Relaxed structures: CoNiGe2Si2

Hydrostatic pressure was applied to CoNiGe2Si2. The atoms and the lattice relaxed at each pressure.

CoNiGe2Si2 (R3m), at 2.5 GPa, relaxed in r2SCAN (VASP):
{"group": "R3m", "cell": {"a": 3.845, "c": 19.017}, "sites": [["Co", "3a", 0, 0, 0.0031], ["Ge", "3a", 0, 0, 0.6284], ["Ge", "3a", 0, 0, 0.8751], ["Ni", "3a", 0, 0, 0.4967], ["Si", "3a", 0, 0, 0.121], ["Si", "3a", 0, 0, 0.3756]]}

CoNiGe2Si2 (R3m), at 2.5 GPa, relaxed in PBEsol (VASP):
{"group": "R3m", "cell": {"a": 3.845, "c": 18.996}, "sites": [["Co", "3a", 0, 0, 0.0031], ["Ge", "3a", 0, 0, 0.6284], ["Ge", "3a", 0, 0, 0.8752], ["Ni", "3a", 0, 0, 0.4968], ["Si", "3a", 0, 0, 0.1211], ["Si", "3a", 0, 0, 0.3755]]}

CoNiGe2Si2 (R3m), at 5 GPa, relaxed in r2SCAN (VASP):
{"group": "R3m", "cell": {"a": 3.827, "c": 18.919}, "sites": [["Co", "3a", 0, 0, 0.9969], ["Ge", "3a", 0, 0, 0.1248], ["Ge", "3a", 0, 0, 0.3717], ["Ni", "3a", 0, 0, 0.5032], ["Si", "3a", 0, 0, 0.6244], ["Si", "3a", 0, 0, 0.8789]]}

CoNiGe2Si2 (R3m), at 5 GPa, relaxed in PBEsol (VASP):
{"group": "R3m", "cell": {"a": 3.826, "c": 18.901}, "sites": [["Co", "3a", 0, 0, 0.997], ["Ge", "3a", 0, 0, 0.1248], ["Ge", "3a", 0, 0, 0.3718], ["Ni", "3a", 0, 0, 0.5031], ["Si", "3a", 0, 0, 0.6245], ["Si", "3a", 0, 0, 0.8788]]}

CoNiGe2Si2 (R3m), at 7.5 GPa, relaxed in r2SCAN (VASP):
{"group": "R3m", "cell": {"a": 3.809, "c": 18.828}, "sites": [["Co", "3a", 0, 0, 0.997], ["Ge", "3a", 0, 0, 0.1248], ["Ge", "3a", 0, 0, 0.3718], ["Ni", "3a", 0, 0, 0.5031], ["Si", "3a", 0, 0, 0.6244], ["Si", "3a", 0, 0, 0.8788]]}

CoNiGe2Si2 (R3m), at 7.5 GPa, relaxed in PBEsol (VASP):
{"group": "R3m", "cell": {"a": 3.809, "c": 18.811}, "sites": [["Co", "3a", 0, 0, 0.003], ["Ge", "3a", 0, 0, 0.6282], ["Ge", "3a", 0, 0, 0.8752], ["Ni", "3a", 0, 0, 0.4969], ["Si", "3a", 0, 0, 0.1213], ["Si", "3a", 0, 0, 0.3754]]}
